SrGeCl4 (P4/nmm)

SrGeCl4 was derived from BaGeF4 (P4/nmm; itself made from BaSnF4 by substitution) by replacing F by Cl, then replacing Ba by Sr.

Method
The geometry is from rev-vdW-DF2 (VASP, 500 eV cutoff) under symmetry constraints. Single-point runs followed with the hybrid HSE06@PBE (GPAW) and GLLB-SC (GPAW).

Computing times, on virtual CPUs of a shared server
Method | k-points | One run
rev-vdW-DF2 (VASP) | 5×5×2 | not given
GLLB-SC (GPAW) | 5×5×2 | 4.1 min on 2 CPUs
HSE06@PBE (GPAW) | 3×3×1 | 80 s on 2 CPUs
One run is the wall time to compute the 12-atom cell from scratch, at fixed geometry with those k-points, plus any analysis of its bands, orbitals and charges, which differs between methods.

A machine-learned potential finds that this structure, once disturbed, distorts and gains at least 73 meV per atom. The HSE06@PBE k-mesh misses a band edge, which was reached by a step of 0.60 eV along the rev-vdW-DF2 bands. In rev-vdW-DF2, the valence edge lies off the points of symmetry and was only roughly located, which at times puts the hole mass 10% or more off.

Structure
The crystal is tetragonal (P4/nmm). Its primitive cell in extended XYZ format, in Å:
12
Lattice="5.1542 0 0 0 5.1542 0 0 0 11.3483" pbc="T T T"
Cl 0 0 9.579
Cl 2.577 2.577 9.579
Cl 2.577 2.577 1.769
Cl 0 0 1.769
Cl 0 0 5.674
Cl 2.577 2.577 5.674
Cl 0 2.577 3.612
Cl 2.577 0 7.736
Ge 0 2.577 1.283
Ge 2.577 0 10.066
Sr 0 2.577 7.344
Sr 2.577 0 4.005

Ge has 5 Cl at 2.33 to 2.62 Å.

Properties
Property | rev-vdW-DF2 | HSE06@PBE | GLLB-SC
Band gap (eV) | 3.04 | 4.11 | 4.87
Formation energy (eV/atom) | −1.729 | n/a | n/a
Volume per atom (Å³) | 25.12 | n/a | n/a
Harmonic-mean electron mass (m_e) | 0.561 | n/a | 0.596
Harmonic-mean hole mass (m_e) | 1.41 | n/a | 2.02

In rev-vdW-DF2 the gap is indirect; the valence edge is mainly Cl p; the conduction edge is mainly Ge p.